Relaxed structures: RhPdAs

Films of RhPdAs with (10-10) faces were cut to different thicknesses. Each has the bulk's composition, and bare surfaces. Indices refer to the conventional cell of the ordered crystal (P-62m). The in-plane lattice was held at the bulk's, and all atoms relaxed.

RhPdAs (P-62m), relaxed in r2SCAN+D3(BJ):
{"group": "P-62m", "cell": {"a": 6.419, "c": 3.684}, "sites": [["As", "1b", 0, 0, 0.5], ["As", "2c", "1/3", "2/3", 0], ["Pd", "3g", 0, 0.6026, 0.5], ["Rh", "3f", 0, 0.2634, 0]]}

The (10-10) surface of RhPdAs (P-62m), 5.6 Å film, relaxed in r2SCAN:
9
Lattice="6.4454 0 0 0 3.7173 0 0 0 17.4158" pbc="T T F"
Pd 1.621 1.859 6.664
As 0.041 0 6.841
Rh 4.181 0 7.324
Rh 1.676 0 8.708
As 3.312 1.859 8.708
Pd 5.885 1.859 8.708
Rh 4.181 0 10.092
As 0.041 0 10.575
Pd 1.621 1.859 10.752

The (10-10) surface of RhPdAs (P-62m), 5.6 Å film, relaxed in PBEsol:
9
Lattice="6.4239 0 0 0 3.663 0 0 0 17.4158" pbc="T T F"
Pd 1.641 1.831 6.673
As 0.036 0 6.844
Rh 4.15 0 7.317
Rh 1.666 0 8.708
As 3.303 1.831 8.708
Pd 5.862 1.831 8.708
Rh 4.15 0 10.099
As 0.036 0 10.572
Pd 1.641 1.831 10.743

The (10-10) surface of RhPdAs (P-62m), 5.6 Å film, relaxed in r2SCAN+D3(BJ):
9
Lattice="6.4194 0 0 0 3.6844 0 0 0 17.4158" pbc="T T F"
Pd 1.634 1.842 6.65
As 0.038 0 6.831
Rh 4.153 0 7.313
Rh 1.66 0 8.708
As 3.297 1.842 8.708
Pd 5.86 1.842 8.708
Rh 4.153 0 10.103
As 0.038 0 10.585
Pd 1.634 1.842 10.766

The (10-10) surface of RhPdAs (P-62m), 11.1 Å film, relaxed in r2SCAN:
18
Lattice="6.4454 0 0 0 3.7173 0 0 0 22.9793" pbc="T T F"
Pd 1.6 1.859 6.665
As 6.403 0 6.856
Rh 4.047 0 7.27
As 3.251 1.859 8.63
Pd 5.817 1.859 8.585
Rh 1.553 0 8.779
Rh 4.163 0 10.143
As 0.062 0 10.616
Pd 2.107 1.859 10.957
Pd 5.33 1.859 12.022
As 3.285 0 12.363
Rh 0.94 0 12.837
Rh 4.776 0 14.2
As 0.028 1.859 14.35
Pd 2.595 1.859 14.394
Rh 0.824 0 15.709
As 3.18 0 16.123
Pd 4.823 1.859 16.314

The (10-10) surface of RhPdAs (P-62m), 11.1 Å film, relaxed in PBEsol:
18
Lattice="6.4239 0 0 0 3.663 0 0 0 22.9793" pbc="T T F"
Pd 1.611 1.831 6.686
As 6.378 0 6.859
Rh 4.021 0 7.27
As 3.246 1.831 8.647
Pd 5.8 1.831 8.592
Rh 1.553 0 8.791
Rh 4.148 0 10.141
As 0.063 0 10.617
Pd 2.088 1.831 10.954
Pd 5.3 1.831 12.025
As 3.275 0 12.363
Rh 0.936 0 12.838
Rh 4.765 0 14.189
As 0.034 1.831 14.333
Pd 2.588 1.831 14.387
Rh 0.809 0 15.71
As 3.166 0 16.121
Pd 4.823 1.831 16.293

The (10-10) surface of RhPdAs (P-62m), 11.1 Å film, relaxed in r2SCAN+D3(BJ):
18
Lattice="6.4194 0 0 0 3.6844 0 0 0 22.9793" pbc="T T F"
Pd 1.61 1.842 6.662
As 6.377 0 6.854
Rh 4.025 0 7.263
As 3.24 1.842 8.639
Pd 5.796 1.842 8.598
Rh 1.547 0 8.785
Rh 4.143 0 10.142
As 0.062 0 10.617
Pd 2.089 1.842 10.96
Pd 5.298 1.842 12.019
As 3.271 0 12.362
Rh 0.933 0 12.837
Rh 4.757 0 14.195
As 0.03 1.842 14.34
Pd 2.586 1.842 14.381
Rh 0.816 0 15.716
As 3.168 0 16.126
Pd 4.819 1.842 16.317

The (10-10) surface of RhPdAs (P-62m), 16.7 Å film, relaxed in r2SCAN:
27
Lattice="6.4454 0 0 0 3.7173 0 0 0 28.5428" pbc="T T F"
Pd 1.558 1.859 6.65
As 6.364 0 6.845
Rh 4.017 0 7.277
As 3.214 1.859 8.635
Pd 5.779 1.859 8.593
Rh 1.52 0 8.746
Rh 4.124 0 10.154
As 0.029 0 10.588
Pd 2.033 1.859 10.916
Pd 5.267 1.859 12.031
As 3.295 0 12.403
Rh 0.925 0 12.806
Rh 4.821 0 14.271
As 0.076 1.859 14.271
Pd 2.642 1.859 14.271
Rh 0.925 0 15.737
As 3.295 0 16.139
Pd 5.267 1.859 16.512
Pd 2.033 1.859 17.627
As 0.029 0 17.955
Rh 4.124 0 18.389
Rh 1.52 0 19.797
As 3.214 1.859 19.908
Pd 5.779 1.859 19.95
Rh 4.017 0 21.266
As 6.364 0 21.698
Pd 1.558 1.859 21.893

The (10-10) surface of RhPdAs (P-62m), 16.7 Å film, relaxed in PBEsol:
27
Lattice="6.4239 0 0 0 3.663 0 0 0 28.5428" pbc="T T F"
Pd 1.573 1.831 6.681
As 6.343 0 6.857
Rh 3.99 0 7.282
Pd 5.763 1.831 8.606
As 3.212 1.831 8.661
Rh 1.521 0 8.768
Rh 4.112 0 10.16
As 0.03 0 10.596
Pd 2.026 1.831 10.929
Pd 5.238 1.831 12.044
As 3.281 0 12.407
Rh 0.916 0 12.812
Rh 4.802 0 14.271
As 0.071 1.831 14.271
Pd 2.626 1.831 14.271
Rh 0.916 0 15.731
As 3.281 0 16.136
Pd 5.238 1.831 16.498
Pd 2.026 1.831 17.614
As 0.03 0 17.947
Rh 4.112 0 18.383
Rh 1.521 0 19.775
As 3.212 1.831 19.882
Pd 5.763 1.831 19.936
Rh 3.99 0 21.261
As 6.343 0 21.686
Pd 1.573 1.831 21.862

The (10-10) surface of RhPdAs (P-62m), 16.7 Å film, relaxed in r2SCAN+D3(BJ):
27
Lattice="6.4194 0 0 0 3.6844 0 0 0 28.5428" pbc="T T F"
Pd 1.571 1.842 6.658
As 6.343 0 6.853
Rh 3.998 0 7.279
Pd 5.759 1.842 8.619
As 3.205 1.842 8.655
Rh 1.516 0 8.762
Rh 4.105 0 10.163
As 0.029 0 10.598
Pd 2.023 1.842 10.934
Pd 5.234 1.842 12.04
As 3.278 0 12.408
Rh 0.916 0 12.812
Rh 4.798 0 14.271
As 0.071 1.842 14.271
Pd 2.629 1.842 14.271
Rh 0.916 0 15.731
As 3.278 0 16.134
Pd 5.234 1.842 16.503
Pd 2.023 1.842 17.609
As 0.029 0 17.945
Rh 4.105 0 18.38
Rh 1.516 0 19.781
As 3.205 1.842 19.888
Pd 5.759 1.842 19.924
Rh 3.998 0 21.264
As 6.343 0 21.689
Pd 1.571 1.842 21.885

The (10-10) surface of RhPdAs (P-62m), 22.3 Å film, relaxed in r2SCAN:
36
Lattice="6.4454 0 0 0 3.7173 0 0 0 34.1063" pbc="T T F"
Pd 1.541 1.859 6.64
As 6.344 0 6.833
Rh 3.994 0 7.261
As 3.196 1.859 8.624
Pd 5.761 1.859 8.575
Rh 1.5 0 8.737
Rh 4.109 0 10.136
As 0.015 0 10.584
Pd 2.025 1.859 10.909
Pd 5.266 1.859 12.008
As 3.276 0 12.383
Rh 0.913 0 12.805
Rh 4.803 0 14.23
As 0.057 1.859 14.274
Pd 2.617 1.859 14.276
Rh 0.898 0 15.746
As 3.276 0 16.109
Pd 5.194 1.859 16.458
Pd 1.971 1.859 17.648
As 0.054 0 17.997
Rh 4.121 0 18.36
As 3.28 1.859 19.832
Pd 5.84 1.859 19.83
Rh 1.58 0 19.877
Rh 4.135 0 21.302
As 0.053 0 21.723
Pd 2.043 1.859 22.098
Pd 5.248 1.859 23.197
As 3.237 0 23.522
Rh 0.887 0 23.97
Rh 4.723 0 25.369
Pd 2.539 1.859 25.532
As 6.419 1.859 25.483
Rh 0.772 0 26.845
As 3.122 0 27.273
Pd 4.764 1.859 27.466

The (10-10) surface of RhPdAs (P-62m), 22.3 Å film, relaxed in PBEsol:
36
Lattice="6.4239 0 0 0 3.663 0 0 0 34.1063" pbc="T T F"
Pd 1.555 1.831 6.68
As 6.322 0 6.855
Rh 3.968 0 7.278
Pd 5.745 1.831 8.6
As 3.193 1.831 8.66
Rh 1.501 0 8.768
Rh 4.098 0 10.153
As 0.016 0 10.603
Pd 2.015 1.831 10.929
Pd 5.235 1.831 12.033
As 3.263 0 12.399
Rh 0.904 0 12.82
Rh 4.787 0 14.243
As 0.055 1.831 14.283
Pd 2.605 1.831 14.283
Rh 0.893 0 15.746
As 3.265 0 16.115
Pd 5.184 1.831 16.465
Pd 1.972 1.831 17.642
As 0.053 0 17.992
Rh 4.105 0 18.36
As 3.267 1.831 19.824
Pd 5.817 1.831 19.823
Rh 1.575 0 19.863
Rh 4.116 0 21.286
As 0.051 0 21.707
Pd 2.023 1.831 22.073
Pd 5.227 1.831 23.177
As 3.228 0 23.504
Rh 0.886 0 23.953
Rh 4.713 0 25.338
As 6.405 1.831 25.446
Pd 2.533 1.831 25.506
Rh 0.756 0 26.828
As 3.11 0 27.251
Pd 4.767 1.831 27.426

The (10-10) surface of RhPdAs (P-62m), 22.3 Å film, relaxed in r2SCAN+D3(BJ):
36
Lattice="6.4194 0 0 0 3.6844 0 0 0 34.1063" pbc="T T F"
Pd 1.554 1.842 6.659
As 6.324 0 6.854
Rh 3.977 0 7.275
Pd 5.743 1.842 8.613
As 3.188 1.842 8.655
Rh 1.497 0 8.765
Rh 4.092 0 10.157
As 0.016 0 10.606
Pd 2.014 1.842 10.937
Pd 5.233 1.842 12.03
As 3.261 0 12.4
Rh 0.905 0 12.822
Rh 4.781 0 14.243
As 0.053 1.842 14.284
Pd 2.606 1.842 14.287
Rh 0.89 0 15.749
As 3.26 0 16.114
Pd 5.172 1.842 16.466
Pd 1.962 1.842 17.641
As 0.05 0 17.992
Rh 4.1 0 18.357
As 3.263 1.842 19.822
Pd 5.815 1.842 19.819
Rh 1.571 0 19.864
Rh 4.114 0 21.285
As 0.051 0 21.706
Pd 2.023 1.842 22.077
Pd 5.224 1.842 23.169
As 3.226 0 23.5
Rh 0.882 0 23.949
Rh 4.707 0 25.341
Pd 2.533 1.842 25.494
As 6.397 1.842 25.451
Rh 0.767 0 26.831
As 3.114 0 27.253
Pd 4.764 1.842 27.447
